Relaxed structures: Ru2CuAl6

The Cu and Ru atoms of Ru2CuAl6 were arranged in different patterns on the sites that they share. All patterns used one cell of 18 atoms with 6 of these sites, and the atoms and the lattice relaxed.

Ru2CuAl6 (C2/m), Immm order, relaxed in r2SCAN:
{"group": "C2/m", "cell": {"a": 7.16, "b": 12.28, "c": 4.113, "beta": 125.03}, "sites": [["Al", "4i", 0.2393, 0, 0.7394], ["Al", "8j", 0.2486, 0.3263, 0.7486], ["Cu", "2a", 0, 0, 0], ["Ru", "4g", 0, 0.3415, 0]]}

Ru2CuAl6 (C2/m), Immm order, relaxed in PBEsol:
{"group": "C2/m", "cell": {"a": 7.119, "b": 12.339, "c": 4.099, "beta": 125.14}, "sites": [["Al", "4i", 0.2459, 0, 0.7455], ["Al", "8j", 0.2492, 0.3285, 0.7489], ["Cu", "2a", 0, 0, 0], ["Ru", "4g", 0, 0.3382, 0]]}

Ru2CuAl6 (C2/m), Immm order, relaxed in r2SCAN+SOC:
{"group": "C2/m", "cell": {"a": 7.163, "b": 12.263, "c": 4.113, "beta": 124.97}, "sites": [["Al", "4i", 0.2381, 0, 0.7379], ["Al", "8j", 0.2484, 0.3261, 0.7481], ["Cu", "2a", 0, 0, 0], ["Ru", "4g", 0, 0.342, 0]]}

Ru2CuAl6 (C2/c), relaxed in PBEsol:
{"group": "C2/c", "cell": {"a": 7.142, "b": 12.347, "c": 7.074, "beta": 109.47}, "sites": [["Al", "8f", 0.1207, 0.4182, 0.1248], ["Al", "8f", 0.1272, 0.2487, 0.6259], ["Al", "8f", 0.1274, 0.0856, 0.1262], ["Cu", "4e", 0, 0.0798, 0.75], ["Ru", "4e", 0, 0.2504, 0.25], ["Ru", "4e", 0, 0.4145, 0.75]]}

Ru2CuAl6 (C2/c), relaxed in r2SCAN+SOC:
{"group": "C2/c", "cell": {"a": 7.153, "b": 12.373, "c": 7.086, "beta": 109.45}, "sites": [["Al", "8f", 0.1204, 0.4187, 0.1248], ["Al", "8f", 0.1273, 0.2483, 0.6259], ["Al", "8f", 0.1274, 0.0859, 0.1262], ["Cu", "4e", 0, 0.0794, 0.75], ["Ru", "4e", 0, 0.2507, 0.25], ["Ru", "4e", 0, 0.414, 0.75]]}

Ru2CuAl6 (C2/m), C2/m order, relaxed in r2SCAN:
{"group": "C2/m", "cell": {"a": 7.112, "b": 12.317, "c": 7.15, "beta": 109.17}, "sites": [["Al", "4i", 0.1222, 0, 0.3734], ["Al", "4i", 0.1279, 0.5, 0.873], ["Al", "8j", 0.1227, 0.165, 0.873], ["Al", "8j", 0.1277, 0.3347, 0.3778], ["Cu", "4g", 0, 0.3334, 0], ["Ru", "2a", 0, 0, 0], ["Ru", "2d", 0, 0.5, 0.5], ["Ru", "4h", 0, 0.1697, 0.5]]}

Ru2CuAl6 (C2/m), C2/m order, relaxed in PBEsol:
{"group": "C2/m", "cell": {"a": 7.101, "b": 12.294, "c": 7.135, "beta": 109.18}, "sites": [["Al", "4i", 0.1226, 0, 0.3734], ["Al", "4i", 0.1277, 0.5, 0.8732], ["Al", "8j", 0.1229, 0.1652, 0.8732], ["Al", "8j", 0.1276, 0.3346, 0.3776], ["Cu", "4g", 0, 0.3334, 0], ["Ru", "2a", 0, 0, 0], ["Ru", "2d", 0, 0.5, 0.5], ["Ru", "4h", 0, 0.1693, 0.5]]}

Ru2CuAl6 (C2/m), C2/m order, relaxed in r2SCAN+SOC:
{"group": "C2/m", "cell": {"a": 7.116, "b": 12.32, "c": 7.147, "beta": 109.21}, "sites": [["Al", "4i", 0.122, 0, 0.8737], ["Al", "4i", 0.1281, 0.5, 0.3731], ["Al", "8j", 0.1228, 0.165, 0.3732], ["Al", "8j", 0.128, 0.3348, 0.8779], ["Cu", "4h", 0, 0.3333, 0.5], ["Ru", "2b", 0, 0.5, 0], ["Ru", "2c", 0, 0, 0.5], ["Ru", "4g", 0, 0.1699, 0]]}
